Tetragonal CaCu2P2 from first principles

The starting structure is a calculated one from the Alexandria database (agm002304965).

Method
The geometry is from r2SCAN (VASP, 500 eV cutoff) under symmetry constraints. Values from PBEsol (Quantum ESPRESSO) and the machine-learned potential MACE-MPA-0 follow a separate relaxation.

Computing times, on virtual CPUs of a shared AMD EPYC server
Method | k-points | One run
r2SCAN (VASP) | 8×8×3 | not given
r2SCAN (GPAW) | 8×8×3 | 74 s on 8 CPUs
PBEsol (Quantum ESPRESSO) | 8×8×3 | not given
MACE-MPA-0 | n/a | under 1 s on 1 CPU
One run is the wall time to compute the 10-atom cell from scratch, at fixed geometry with those k-points, plus any analysis of its bands, orbitals and charges, which differs between methods.

The formation energy's elemental references include orthorhombic P. The density of states is a broadened average over interpolated bands, and can be 20% or more from the value at the Fermi level itself.

Structure
The crystal is tetragonal (P4/nmm). Its primitive cell in fractional coordinates:
a, b, c = 4.018, 4.018, 9.749 Å; α, β, γ = 90°, 90°, 90°
P 0 0 0.5
P 0.5 0.5 0.5
P 0.5 0 0.8646
P 0 0.5 0.1354
Ca 0.5 0 0.246
Ca 0 0.5 0.754
Cu 0 0 0
Cu 0.5 0.5 0
Cu 0.5 0 0.6284
Cu 0 0.5 0.3716

Properties
Property | Method and value
Formation energy (eV/atom) | r2SCAN gives −0.621, PBEsol gives −0.612, MACE-MPA-0 gives −0.555
Volume per atom (Å³) | r2SCAN gives 15.74, PBEsol gives 15.27, MACE-MPA-0 gives 16.13
Bulk modulus (GPa) | MACE-MPA-0 gives 84
Density of states at E_F (states/eV per atom) | r2SCAN gives 0.30, PBEsol gives 0.29

It has no band gap in r2SCAN, and the states at the Fermi level are mainly Cu d and P p.

Stability
At 0 K, MACE-MPA-0 finds no imaginary vibration in a supercell of 40 atoms.